Ba2HfZrSb4 (P2/m)

Ba2HfZrSb4 was modelled from Ca2HfZrSb4 (P2/m) by replacing Ca by Ba.

Structure relaxed by r2SCAN in the program VASP. Relaxed separately: PBEsol (VASP) and the machine-learned potential PET-MAD-S 1.6.

Computing times, on virtual CPUs of a shared AMD EPYC server
Method | k-points | One run
r2SCAN (VASP) | 5×8×5 | not given
r2SCAN (GPAW) | 5×8×5 | 12 min on 8 CPUs
PBEsol (VASP) | 5×8×5 | not given
SCAN+rVV10 (VASP) | 5×8×5 | not given
HSE06 (VASP) | 4×8×4 | not given
PET-MAD-S 1.6 | n/a | under 1 s on 1 CPU
One run is the wall time to compute the 8-atom cell from scratch, at fixed geometry with those k-points, plus any analysis of its bands, orbitals and charges, which differs between methods. HSE06 (VASP) takes its exact exchange from every second k-point along each axis.

The density of states is a broadened average over interpolated bands, and can be 20% or more from the value at the Fermi level itself.

The crystal is monoclinic (P2/m). Its primitive cell in JSON:
{"lattice_angstrom": [[7.5734, 0.0, 0.0016], [0.0, 4.3681, 0.0], [-2.5204, 0.0, 7.8573]], "species": ["Ba", "Ba", "Zr", "Sb", "Sb", "Sb", "Sb", "Hf"], "fractional": [[0.0, 0.0, 0.0], [0.5, 0.5, 0.0], [0.5, 0.0, 0.5], [0.2309, 0.0, 0.6995], [0.7691, 0.0, 0.3005], [0.2641, 0.5, 0.2992], [0.7359, 0.5, 0.7008], [0.0, 0.5, 0.5]]}

Method | Formation energy (eV/atom) | Volume per atom (Å³) | Bulk modulus (GPa) | Density of states at E_F (states/eV per atom)
r2SCAN | −0.963 | 32.49 | n/a | 0.17
PBEsol | −0.790 | 30.99 | n/a | 0.23
PET-MAD-S 1.6 | −0.978 | 32.38 | 50 | n/a

It has no band gap in r2SCAN, and the states at the Fermi level are mainly Sb p and Zr d. It has none in HSE06 either.

At 0 K, PET-MAD-S 1.6 finds no imaginary vibration in a supercell of 16 atoms.